Relaxed structures: Sn4S4Se3Te

One point defect at a time was put into Sn4S4Se3Te: Sn-on-S antisite (site 3 of 4); Se vacancy (site 2 of 3). The perfect cell has 36 atoms. Its lattice was held, and the atoms relaxed.

A neutral Sn-on-S antisite (site 3 of 4) in Sn4S4Se3Te (P3m1), 36-atom cell, relaxed in PBE+D3(BJ) (VASP):
{"group": "P31m", "cell": {"a": 6.533, "c": 23.961}, "sites": [["S", "1a", 0, 0, 0.136], ["S", "2b", "1/3", "2/3", 0.1362], ["S", "2b", "1/3", "2/3", 0.6202], ["S", "3c", 0, 0.6665, 0.251], ["S", "3c", 0, 0.6675, 0.4965], ["Se", "3c", 0, 0.3337, 0.3788], ["Se", "3c", 0, 0.6662, 0.0078], ["Se", "3c", 0, 0.6686, 0.7252], ["Sn", "1a", 0, 0, 0.3117], ["Sn", "1a", 0, 0, 0.6483], ["Sn", "1a", 0, 0, 0.7962], ["Sn", "2b", "1/3", "2/3", 0.3118], ["Sn", "2b", "1/3", "2/3", 0.8005], ["Sn", "3c", 0, 0.3335, 0.0759], ["Sn", "3c", 0, 0.3474, 0.5569], ["Te", "3c", 0, 0.3205, 0.8813]]}

A neutral Se vacancy (site 2 of 3) in Sn4S4Se3Te (P3m1), 36-atom cell, relaxed in PBE+D3(BJ) (VASP):
35
Lattice="0 6.5332 0 -5.658 -3.2666 0 0 0 23.9611" pbc="T T T"
Se -3.442 1.813 0.11
Se -2.243 5.079 0.11
Sn -0.013 0.021 1.252
Sn -3.581 -0.034 2.017
Sn -2.104 3.233 2.017
S -0.013 4.383 2.948
S -3.894 -2.177 3.321
S -1.79 1.089 3.321
S -1.89 -0.995 6.024
S -3.794 2.272 6.024
S -0.013 2.293 6.027
Sn -3.785 -2.081 7.474
Sn -1.9 1.185 7.474
Sn -0.013 4.455 7.496
Se -3.778 0.089 9.086
Se -0.013 0.102 9.087
Se -1.907 3.355 9.086
S -1.897 -1.058 11.96
S -3.788 2.209 11.96
S -0.013 2.209 11.96
Sn -3.785 0.029 13.405
Sn -0.013 0.028 13.406
Sn -1.899 3.296 13.405
S -3.784 -2.152 14.855
S -1.901 1.115 14.855
S -0.013 4.382 14.86
Se -1.919 -1.099 17.605
Se -0.013 2.117 17.593
Se -3.766 2.168 17.605
Sn -1.894 1.059 19.238
Sn -3.791 4.325 19.238
Sn -0.013 4.319 19.154
Te -3.838 -0.021 21.179
Te -1.847 3.246 21.179
Te -0.013 6.471 21.213
